Relaxed structures from a DFT study of interstitial P in MoTe2 (P63/mmc)

They can include metastable forms and reference structures, such as a clean host or a free molecule. Learned potentials proposed many of the starting structures, and made any amorphous part.

A periodic cell (Mo18PTe36, net moment 1 μB), relaxed in HSE06:
55
Lattice="10.6266 0 0 5.3133 9.2029 0 0 0 14.1809" pbc="T T T"
Te 10.635 4.16 1.629
Te 8.944 7.13 1.667
Te 12.335 7.125 1.66
Te 5.32 1.026 1.761
Te 1.833 1.07 1.764
Te 8.8 1.078 1.761
Te 3.497 4.118 1.762
Te 7.151 4.129 1.769
Te 5.335 7.067 1.776
Mo 3.571 2.069 3.525
Mo 7.062 2.069 3.525
Mo 10.627 2.303 3.526
Mo 5.301 5.001 3.526
Mo 12.29 5.145 3.526
Mo 8.991 5.159 3.526
Mo 7.334 8.083 3.525
Mo 13.938 8.071 3.525
Mo 10.639 8.152 3.524
P 5.313 9.197 3.525
Te 5.321 1.025 5.288
Te 1.833 1.07 5.286
Te 8.8 1.078 5.288
Te 3.497 4.116 5.29
Te 7.151 4.127 5.283
Te 5.334 7.066 5.274
Te 10.634 4.159 5.423
Te 8.943 7.131 5.384
Te 12.334 7.126 5.391
Te 3.543 2.046 8.847
Te 7.085 2.046 8.847
Te 5.315 5.114 8.847
Te 7.084 8.182 8.849
Te 14.172 8.182 8.849
Te 10.627 2.046 8.85
Te 8.855 5.113 8.852
Te 12.402 5.114 8.851
Te 10.629 8.184 8.853
Mo 1.777 1.029 10.619
Mo 5.317 1.03 10.62
Mo 8.86 1.029 10.619
Mo 3.551 4.093 10.619
Mo 7.088 4.094 10.619
Mo 10.633 4.095 10.62
Mo 5.319 7.162 10.62
Mo 8.86 7.165 10.62
Mo 12.406 7.165 10.62
Te 3.542 2.046 12.392
Te 7.085 2.046 12.392
Te 10.628 2.045 12.389
Te 5.315 5.113 12.391
Te 8.854 5.112 12.386
Te 12.403 5.113 12.386
Te 7.084 8.182 12.389
Te 10.629 8.183 12.388
Te 14.173 8.182 12.39

A periodic cell (Mo18PTe36, charge -3), relaxed in HSE06:
55
Lattice="10.6266 0 0 5.3133 9.2029 0 0 0 14.1809" pbc="T T T"
Te 1.794 1.042 1.837
Te 8.85 1.044 1.837
Te 10.627 4.078 1.842
Te 5.319 7.16 1.816
Te 12.392 7.159 1.843
Te 5.317 1.061 1.882
Te 3.573 4.087 1.897
Te 7.071 4.087 1.871
Te 8.849 7.159 1.855
Mo 10.636 2.041 3.621
Mo 8.854 5.093 3.616
Mo 12.378 5.107 3.61
Mo 7.067 8.194 3.611
Mo 10.621 8.19 3.608
Mo 14.163 8.176 3.602
Mo 3.555 2.05 3.698
Mo 7.063 2.079 3.695
Mo 5.34 5.09 3.701
Te 1.761 1.016 5.407
Te 5.318 1.014 5.434
Te 8.867 1.019 5.383
Te 3.53 4.107 5.422
Te 7.108 4.102 5.446
Te 10.629 4.094 5.389
Te 5.312 7.179 5.391
Te 8.856 7.16 5.365
Te 12.384 7.156 5.37
Te 8.832 5.101 8.729
Te 10.621 8.189 8.74
Te 3.555 2.046 8.804
Te 7.083 2.042 8.809
Te 10.627 2.023 8.784
Te 5.31 5.109 8.785
Te 12.41 5.096 8.752
Te 7.072 8.184 8.79
Te 14.179 8.187 8.767
Mo 10.601 4.113 10.475
Mo 8.876 7.124 10.48
Mo 12.385 7.153 10.476
Mo 1.777 1.026 10.572
Mo 5.318 1.014 10.566
Mo 8.872 1.008 10.564
Mo 3.56 4.095 10.564
Mo 7.086 4.109 10.559
Mo 5.303 7.163 10.553
Te 3.548 2.043 12.331
Te 7.09 2.043 12.32
Te 5.312 5.124 12.331
Te 8.868 5.116 12.304
Te 12.367 5.117 12.278
Te 10.623 8.142 12.292
Te 7.089 8.158 12.338
Te 14.146 8.161 12.339
Te 10.62 2.045 12.356
P -0.001 -0.001 14.179

A periodic cell (Mo18PTe36, charge -2, net moment 1 μB), relaxed in HSE06:
55
Lattice="10.6266 0 0 5.3133 9.2029 0 0 0 14.1809" pbc="T T T"
Te 8.848 1.046 1.84
Te 10.625 4.078 1.842
Te 5.315 7.185 1.823
Te 8.852 7.156 1.845
Te 12.388 7.153 1.843
Te 5.316 1.049 1.88
Te 1.81 1.058 1.854
Te 3.565 4.078 1.878
Te 7.069 4.077 1.862
Mo 10.636 2.039 3.622
Mo 8.846 5.099 3.61
Mo 12.387 5.1 3.609
Mo 7.086 8.201 3.607
Mo 10.616 8.177 3.612
Mo 14.156 8.185 3.601
Mo 3.564 2.057 3.698
Mo 7.063 2.07 3.688
Mo 5.326 5.1 3.663
Te 1.768 1.021 5.407
Te 5.322 1.004 5.432
Te 8.865 1.02 5.389
Te 3.539 4.113 5.42
Te 7.09 4.104 5.429
Te 10.624 4.093 5.383
Te 12.387 7.15 5.371
Te 5.315 7.181 5.375
Te 8.852 7.154 5.372
Te 8.849 5.099 8.746
Te 10.618 8.199 8.743
Te 7.087 2.049 8.802
Te 10.625 2.022 8.799
Te 3.553 2.053 8.803
Te 5.315 5.11 8.791
Te 12.4 5.089 8.753
Te 7.074 8.183 8.786
Te 14.172 8.182 8.767
Mo 10.613 4.103 10.512
Mo 8.876 7.133 10.487
Mo 12.375 7.146 10.476
Mo 1.783 1.018 10.573
Mo 5.323 1.027 10.562
Mo 8.853 1.002 10.567
Mo 3.552 4.103 10.565
Mo 7.093 4.104 10.565
Mo 5.304 7.165 10.553
Te 3.551 2.05 12.331
Te 7.087 2.046 12.33
Te 5.314 5.125 12.332
Te 8.87 5.125 12.313
Te 12.375 5.125 12.297
Te 14.129 8.145 12.321
Te 7.092 8.157 12.335
Te 10.624 8.154 12.294
Te 10.624 2.019 12.35
P -0.001 -0.001 14.178

A periodic cell (Mo18PTe36, charge +1), relaxed in DD-RSH-CAM:
55
Lattice="10.6266 0 0 5.3133 9.2029 0 0 0 14.1809" pbc="T T T"
Te 12.345 7.125 1.637
Te 7.107 4.104 1.734
Te 10.629 4.18 1.662
Te 8.93 7.116 1.657
Te 5.316 0.997 1.761
Te 1.833 1.064 1.752
Te 8.798 1.082 1.759
Te 3.523 4.105 1.756
Te 5.332 7.075 1.762
Mo 3.567 2.06 3.523
Mo 7.047 2.076 3.522
Mo 10.634 2.296 3.526
Mo 5.321 5.056 3.525
Mo 8.888 5.134 3.524
Mo 12.352 5.163 3.525
Mo 7.307 8.061 3.524
Mo 10.645 8.105 3.523
Mo 13.945 8.052 3.524
P 15.932 9.196 3.523
Te 5.317 0.996 5.285
Te 1.834 1.063 5.295
Te 8.797 1.082 5.288
Te 3.522 4.104 5.293
Te 7.109 4.102 5.314
Te 5.332 7.075 5.286
Te 10.629 4.181 5.387
Te 8.93 7.116 5.39
Te 12.344 7.126 5.411
Te 3.54 2.043 8.846
Te 7.083 2.043 8.847
Te 10.625 2.043 8.849
Te 5.311 5.112 8.846
Te 7.082 8.181 8.848
Te 14.171 8.182 8.848
Te 8.852 5.111 8.853
Te 12.399 5.112 8.852
Te 10.626 8.182 8.854
Mo 1.775 1.027 10.623
Mo 5.315 1.029 10.623
Mo 8.858 1.027 10.623
Mo 3.547 4.09 10.622
Mo 7.085 4.092 10.622
Mo 10.63 4.092 10.622
Mo 5.317 7.161 10.622
Mo 8.857 7.163 10.623
Mo 12.405 7.164 10.623
Te 3.54 2.043 12.399
Te 7.083 2.043 12.399
Te 10.626 2.044 12.397
Te 5.311 5.112 12.397
Te 8.852 5.11 12.391
Te 12.4 5.111 12.391
Te 7.082 8.18 12.396
Te 10.627 8.181 12.393
Te 14.171 8.181 12.397

A periodic cell (Mo18PTe36, net moment 1 μB), relaxed in DD-RSH-CAM:
55
Lattice="10.6266 0 0 5.3133 9.2029 0 0 0 14.1809" pbc="T T T"
Te 8.918 7.124 1.646
Te 12.335 7.12 1.648
Te 7.137 4.122 1.748
Te 10.63 4.165 1.652
Te 5.321 0.996 1.764
Te 1.835 1.064 1.759
Te 8.791 1.075 1.756
Te 3.52 4.11 1.759
Te 5.323 7.07 1.762
Mo 3.574 2.065 3.525
Mo 7.04 2.09 3.524
Mo 10.637 2.296 3.526
Mo 5.323 5.04 3.526
Mo 12.328 5.14 3.526
Mo 8.948 5.169 3.525
Mo 13.938 8.048 3.525
Mo 7.31 8.063 3.524
Mo 10.613 8.098 3.524
P 15.927 9.193 3.525
Te 5.323 0.995 5.284
Te 1.836 1.063 5.291
Te 8.791 1.076 5.293
Te 3.521 4.107 5.293
Te 7.138 4.12 5.302
Te 5.322 7.071 5.289
Te 10.629 4.165 5.4
Te 8.919 7.125 5.403
Te 12.335 7.121 5.402
Te 3.541 2.043 8.844
Te 7.082 2.044 8.844
Te 10.625 2.044 8.847
Te 5.312 5.112 8.843
Te 12.399 5.113 8.848
Te 7.082 8.181 8.846
Te 14.171 8.182 8.846
Te 8.851 5.111 8.851
Te 10.626 8.183 8.851
Mo 1.774 1.027 10.621
Mo 5.316 1.029 10.622
Mo 8.858 1.028 10.621
Mo 3.548 4.091 10.62
Mo 7.084 4.091 10.621
Mo 10.63 4.093 10.621
Mo 5.317 7.16 10.621
Mo 8.857 7.162 10.621
Mo 12.405 7.164 10.621
Te 3.54 2.044 12.399
Te 7.083 2.044 12.399
Te 10.625 2.043 12.396
Te 5.311 5.111 12.398
Te 8.851 5.11 12.391
Te 12.4 5.111 12.391
Te 7.082 8.18 12.396
Te 10.627 8.181 12.394
Te 14.171 8.182 12.396

A periodic cell (Mo18PTe36, charge -1), relaxed in DD-RSH-CAM:
55
Lattice="10.6266 0 0 5.3133 9.2029 0 0 0 14.1809" pbc="T T T"
Te 1.78 1.011 1.646
Te 5.312 1 1.631
Te 8.847 1.009 1.649
Te 3.562 4.095 1.638
Te 7.067 4.093 1.633
Te 10.627 4.087 1.647
Te 5.312 7.132 1.635
Te 8.87 7.154 1.618
Te 12.381 7.151 1.629
Mo 3.565 2.043 3.397
Mo 7.052 2.044 3.398
Mo 10.622 2.028 3.418
Mo 5.314 5.102 3.427
Mo 8.832 5.128 3.39
Mo 12.411 5.119 3.396
Mo 7.096 8.134 3.389
Mo 14.154 8.134 3.396
Mo 10.617 8.163 3.427
Te 1.833 0.971 5.12
Te 8.801 0.978 5.124
Te 10.623 4.154 5.123
Te 5.314 1.016 5.199
Te 3.546 4.085 5.198
Te 7.09 4.082 5.199
Te 8.848 7.142 5.201
Te 12.398 7.144 5.201
Te 5.316 7.151 5.196
Te 10.663 2.065 7.473
Te 3.458 2.024 8.991
Te 7.153 2.024 8.993
Te 5.317 5.127 9.035
Te 8.912 5.072 8.995
Te 12.336 5.066 8.995
Te 10.612 8.178 9.04
Te 7.072 8.261 8.993
Te 14.181 8.263 8.99
P 10.636 2.054 9.804
Mo 5.31 1.099 10.761
Mo 3.49 4.065 10.753
Mo 7.151 4.06 10.76
Mo 8.784 7.124 10.776
Mo 12.461 7.133 10.763
Mo 5.314 7.25 10.763
Mo 1.836 0.989 10.909
Mo 8.803 0.998 10.893
Mo 10.624 4.17 10.907
Te 5.315 5.121 12.466
Te 10.622 8.183 12.466
Te 3.588 2.081 12.601
Te 7.04 2.067 12.594
Te 8.806 5.138 12.61
Te 12.448 5.141 12.597
Te 7.081 8.132 12.614
Te 14.162 8.142 12.6
Te 10.623 2.047 12.669

A periodic cell (Mo18PTe36, net moment 1 μB), relaxed in DD-RSH-CAM:
55
Lattice="10.6266 0 0 5.3133 9.2029 0 0 0 14.1809" pbc="T T T"
Te 10.634 4.16 1.624
Te 8.942 7.129 1.66
Te 12.337 7.125 1.652
Te 5.32 1.024 1.757
Te 1.835 1.071 1.759
Te 8.799 1.078 1.755
Te 3.498 4.121 1.759
Te 7.153 4.128 1.762
Te 5.335 7.068 1.768
Mo 3.572 2.07 3.525
Mo 7.062 2.069 3.524
Mo 10.626 2.303 3.526
Mo 5.308 5.006 3.526
Mo 12.287 5.145 3.526
Mo 8.988 5.16 3.526
Mo 7.332 8.082 3.525
Mo 10.638 8.147 3.524
Mo 13.938 8.069 3.525
P 5.312 9.198 3.525
Te 5.321 1.023 5.292
Te 1.834 1.071 5.29
Te 8.799 1.078 5.294
Te 3.498 4.119 5.293
Te 7.153 4.125 5.291
Te 5.334 7.067 5.282
Te 10.633 4.159 5.428
Te 8.942 7.131 5.39
Te 12.336 7.126 5.399
Te 3.543 2.045 8.842
Te 7.085 2.046 8.843
Te 10.627 2.046 8.846
Te 5.315 5.114 8.843
Te 8.854 5.113 8.849
Te 12.402 5.114 8.847
Te 7.084 8.182 8.845
Te 10.629 8.184 8.849
Te 14.172 8.182 8.845
Mo 1.777 1.029 10.619
Mo 5.317 1.031 10.62
Mo 8.86 1.029 10.619
Mo 3.552 4.093 10.619
Mo 7.088 4.094 10.619
Mo 10.633 4.095 10.62
Mo 5.319 7.162 10.62
Mo 8.86 7.165 10.62
Mo 12.406 7.165 10.62
Te 3.542 2.045 12.396
Te 7.085 2.046 12.397
Te 10.627 2.044 12.393
Te 5.314 5.112 12.396
Te 8.854 5.112 12.39
Te 12.403 5.112 12.39
Te 7.083 8.182 12.393
Te 10.629 8.183 12.392
Te 14.172 8.182 12.394

A periodic cell (Mo18PTe36, charge -3), relaxed in DD-RSH-CAM:
55
Lattice="10.6266 0 0 5.3133 9.2029 0 0 0 14.1809" pbc="T T T"
Te 1.795 1.043 1.836
Te 8.849 1.045 1.837
Te 10.627 4.078 1.838
Te 5.319 7.158 1.816
Te 12.392 7.16 1.84
Te 5.317 1.061 1.876
Te 3.574 4.087 1.892
Te 7.071 4.088 1.864
Te 8.849 7.159 1.851
Mo 10.636 2.042 3.623
Mo 8.853 5.092 3.615
Mo 12.378 5.107 3.609
Mo 7.067 8.194 3.612
Mo 10.621 8.191 3.607
Mo 14.163 8.176 3.604
Mo 3.556 2.05 3.696
Mo 7.062 2.08 3.693
Mo 5.341 5.089 3.7
Te 1.762 1.017 5.411
Te 5.318 1.015 5.438
Te 8.866 1.02 5.387
Te 3.53 4.107 5.425
Te 7.107 4.102 5.45
Te 10.63 4.095 5.394
Te 5.313 7.178 5.395
Te 8.857 7.16 5.369
Te 12.382 7.156 5.374
Te 8.833 5.101 8.725
Te 12.409 5.096 8.749
Te 10.621 8.187 8.737
Te 3.556 2.047 8.8
Te 7.082 2.043 8.805
Te 10.627 2.025 8.78
Te 5.31 5.108 8.781
Te 7.073 8.183 8.786
Te 14.177 8.186 8.763
Mo 10.6 4.114 10.476
Mo 8.876 7.123 10.481
Mo 12.384 7.152 10.478
Mo 1.776 1.026 10.569
Mo 5.318 1.012 10.567
Mo 8.871 1.008 10.562
Mo 3.56 4.096 10.565
Mo 7.087 4.111 10.559
Mo 5.303 7.162 10.551
Te 3.547 2.043 12.334
Te 7.09 2.044 12.324
Te 5.312 5.124 12.335
Te 8.868 5.115 12.311
Te 12.367 5.116 12.283
Te 10.622 8.142 12.298
Te 7.09 8.158 12.338
Te 14.145 8.16 12.34
Te 10.621 2.046 12.356
P -0.001 -0.001 14.179

A periodic cell (Mo18PTe36, charge -2, net moment 1 μB), relaxed in DD-RSH-CAM:
55
Lattice="10.6266 0 0 5.3133 9.2029 0 0 0 14.1809" pbc="T T T"
Te 8.846 1.048 1.837
Te 10.626 4.077 1.837
Te 5.316 7.186 1.819
Te 8.853 7.156 1.84
Te 12.39 7.153 1.839
Te 5.317 1.049 1.875
Te 1.809 1.058 1.851
Te 3.565 4.078 1.873
Te 7.071 4.078 1.855
Mo 10.635 2.039 3.623
Mo 8.847 5.099 3.608
Mo 12.386 5.099 3.608
Mo 7.087 8.201 3.608
Mo 10.617 8.176 3.611
Mo 14.156 8.186 3.602
Mo 3.564 2.056 3.696
Mo 7.062 2.071 3.688
Mo 5.327 5.099 3.662
Te 1.768 1.021 5.411
Te 5.321 1.004 5.436
Te 8.864 1.02 5.393
Te 3.539 4.112 5.424
Te 7.091 4.104 5.434
Te 10.625 4.094 5.388
Te 12.386 7.149 5.375
Te 5.315 7.181 5.379
Te 8.853 7.153 5.375
Te 8.849 5.099 8.741
Te 10.618 8.199 8.739
Te 7.086 2.05 8.799
Te 10.624 2.022 8.796
Te 3.553 2.054 8.799
Te 5.314 5.109 8.786
Te 12.4 5.091 8.75
Te 7.075 8.182 8.781
Te 14.171 8.181 8.763
Mo 10.612 4.104 10.512
Mo 8.877 7.132 10.486
Mo 12.376 7.147 10.478
Mo 1.783 1.016 10.572
Mo 5.323 1.027 10.563
Mo 8.852 1.002 10.566
Mo 3.553 4.104 10.566
Mo 7.093 4.104 10.566
Mo 5.305 7.164 10.551
Te 3.549 2.049 12.335
Te 7.086 2.047 12.334
Te 5.314 5.125 12.337
Te 8.868 5.125 12.32
Te 12.374 5.125 12.302
Te 14.13 8.145 12.323
Te 7.093 8.155 12.337
Te 10.623 8.154 12.299
Te 10.623 2.017 12.354
P -0.001 -0.001 14.178

A periodic cell (Mo18PTe36, atomic moments summing to 0.9 μB), relaxed in r2SCAN+rVV10:
55
Lattice="10.6266 0 0 5.3133 9.2029 0 0 0 14.1809" pbc="T T T"
Te 1.772 1.028 1.766
Te 5.313 1.025 1.763
Te 8.856 1.025 1.765
Te 3.54 4.09 1.765
Te 7.084 4.09 1.77
Te 10.629 4.093 1.767
Te 5.31 7.161 1.772
Te 8.861 7.163 1.773
Te 12.399 7.16 1.761
Mo 3.539 2.04 3.561
Mo 7.08 2.036 3.56
Mo 10.622 2.041 3.56
Mo 5.305 5.106 3.56
Mo 8.852 5.108 3.56
Mo 12.393 5.11 3.56
Mo 7.08 8.178 3.56
Mo 10.629 8.18 3.56
Mo 14.161 8.179 3.561
Te 7.084 4.089 5.348
Te 5.311 7.16 5.35
Te 8.862 7.162 5.347
Te 1.773 1.027 5.354
Te 5.316 1.025 5.359
Te 8.857 1.025 5.356
Te 3.54 4.091 5.355
Te 10.63 4.092 5.354
Te 12.4 7.159 5.36
Te 5.376 5.158 8.765
Te 8.801 5.157 8.759
Te 7.088 8.114 8.761
Te 3.608 1.995 8.864
Te 10.563 2.011 8.867
Te 7.078 2.078 8.875
Te 12.391 5.201 8.861
Te 10.594 8.162 8.861
Te 14.182 8.168 8.863
Mo 1.762 0.767 10.655
Mo 5.369 0.992 10.657
Mo 8.827 1.008 10.657
P 1.782 3.072 10.655
Mo 3.773 4.232 10.654
Mo 7.101 4.18 10.657
Mo 10.405 4.221 10.657
Mo 5.379 7.143 10.653
Mo 8.776 7.117 10.655
Mo 12.396 7.217 10.656
Te 3.611 2.001 12.446
Te 10.566 2.013 12.446
Te 7.082 2.078 12.439
Te 12.391 5.2 12.449
Te 10.593 8.159 12.45
Te 14.185 8.166 12.446
Te 5.373 5.156 12.545
Te 7.088 8.113 12.548
Te 8.802 5.157 12.553
